Relaxed structures: MgSc2Sn2

Films of MgSc2Sn2 with (100) faces were cut to different thicknesses. Each has the bulk's composition, and bare surfaces. Indices refer to the conventional cell of the ordered crystal (P4/mbm). The in-plane lattice was held at the bulk's, and all atoms relaxed.

MgSc2Sn2 (P4/mbm), relaxed in r2SCAN+rVV10:
{"group": "P4/mbm", "cell": {"a": 7.421, "c": 4.19}, "sites": [["Mg", "2b", 0, 0, 0.5], ["Sc", "4g", 0.1726, 0.6726, 0], ["Sn", "4h", 0.1334, 0.3666, 0.5]]}

The (100) surface of MgSc2Sn2 (P4/mbm), 3.7 Å film, relaxed in r2SCAN:
5
Lattice="7.4453 0 0 0 4.2043 0 0 0 15.5365" pbc="T T F"
Sn 2.878 2.102 6.528
Sc 4.968 0 6.84
Mg 0 2.102 7.768
Sc 2.477 0 8.697
Sn 4.567 2.102 9.009

The (100) surface of MgSc2Sn2 (P4/mbm), 3.7 Å film, relaxed in PBEsol:
5
Lattice="7.3958 0 0 0 4.1508 0 0 0 15.5365" pbc="T T F"
Sn 2.842 2.075 6.539
Sc 4.927 0 6.839
Mg 0 2.075 7.768
Sc 2.469 0 8.698
Sn 4.554 2.075 8.998

The (100) surface of MgSc2Sn2 (P4/mbm), 3.7 Å film, relaxed in r2SCAN+rVV10:
5
Lattice="7.4223 0 0 0 4.1889 0 0 0 15.5365" pbc="T T F"
Sn 2.861 2.094 6.536
Sc 4.95 0 6.823
Mg 0 2.094 7.768
Sc 2.472 0 8.714
Sn 4.562 2.094 9.001

The (100) surface of MgSc2Sn2 (P4/mbm), 7.4 Å film, relaxed in r2SCAN:
10
Lattice="7.4453 0 0 0 4.2043 0 0 0 19.2349" pbc="T T F"
Sn 2.812 2.102 6.606
Sc 4.871 0 6.729
Mg 0.027 2.102 7.687
Sn 4.74 2.102 8.804
Sc 2.441 0 8.932
Sc 6.163 0 10.303
Sn 1.017 2.102 10.431
Mg 3.75 2.102 11.548
Sc 1.148 0 12.506
Sn 6.535 2.102 12.629

The (100) surface of MgSc2Sn2 (P4/mbm), 7.4 Å film, relaxed in PBEsol:
10
Lattice="7.3958 0 0 0 4.1508 0 0 0 19.2349" pbc="T T F"
Sn 2.792 2.075 6.614
Sc 4.861 0 6.745
Mg 0.018 2.075 7.687
Sn 4.696 2.075 8.817
Sc 2.425 0 8.938
Sc 6.123 0 10.297
Sn 0.998 2.075 10.418
Mg 3.715 2.075 11.548
Sc 1.163 0 12.49
Sn 6.49 2.075 12.621

The (100) surface of MgSc2Sn2 (P4/mbm), 7.4 Å film, relaxed in r2SCAN+rVV10:
10
Lattice="7.4223 0 0 0 4.1889 0 0 0 19.2349" pbc="T T F"
Sn 2.802 2.094 6.611
Sc 4.866 0 6.729
Mg 0.023 2.094 7.685
Sn 4.721 2.094 8.808
Sc 2.432 0 8.933
Sc 6.143 0 10.302
Sn 1.01 2.094 10.427
Mg 3.735 2.094 11.55
Sc 1.155 0 12.506
Sn 6.513 2.094 12.624

The (100) surface of MgSc2Sn2 (P4/mbm), 11.1 Å film, relaxed in r2SCAN:
15
Lattice="7.4453 0 0 0 4.2043 0 0 0 22.9333" pbc="T T F"
Sn 2.768 2.102 6.608
Sc 4.821 0 6.708
Mg 0.013 2.102 7.7
Sn 4.724 2.102 8.758
Sc 2.406 0 8.948
Sc 6.182 0 10.2
Sn 0.975 2.102 10.433
Mg 3.723 2.102 11.467
Sn 6.47 2.102 12.5
Sc 1.263 0 12.733
Sc 5.039 0 13.985
Sn 2.721 2.102 14.176
Mg 7.432 2.102 15.233
Sc 2.624 0 16.225
Sn 4.677 2.102 16.325

The (100) surface of MgSc2Sn2 (P4/mbm), 11.1 Å film, relaxed in PBEsol:
15
Lattice="7.3958 0 0 0 4.1508 0 0 0 22.9333" pbc="T T F"
Sn 2.763 2.075 6.615
Sc 4.841 0 6.73
Mg 0.017 2.075 7.708
Sn 4.691 2.075 8.775
Sc 2.408 0 8.969
Sc 6.141 0 10.222
Sn 0.972 2.075 10.436
Mg 3.698 2.075 11.467
Sn 6.424 2.075 12.497
Sc 1.255 0 12.712
Sc 4.988 0 13.964
Sn 2.705 2.075 14.158
Mg 7.379 2.075 15.225
Sc 2.555 0 16.203
Sn 4.633 2.075 16.319

The (100) surface of MgSc2Sn2 (P4/mbm), 11.1 Å film, relaxed in r2SCAN+rVV10:
15
Lattice="7.4223 0 0 0 4.1889 0 0 0 22.9333" pbc="T T F"
Sn 2.761 2.094 6.617
Sc 4.82 0 6.711
Mg 0.013 2.094 7.703
Sn 4.709 2.094 8.765
Sc 2.404 0 8.958
Sc 6.159 0 10.209
Sn 0.972 2.094 10.435
Mg 3.711 2.094 11.467
Sn 6.451 2.094 12.499
Sc 1.263 0 12.725
Sc 5.018 0 13.975
Sn 2.714 2.094 14.168
Mg 7.409 2.094 15.231
Sc 2.602 0 16.222
Sn 4.662 2.094 16.316
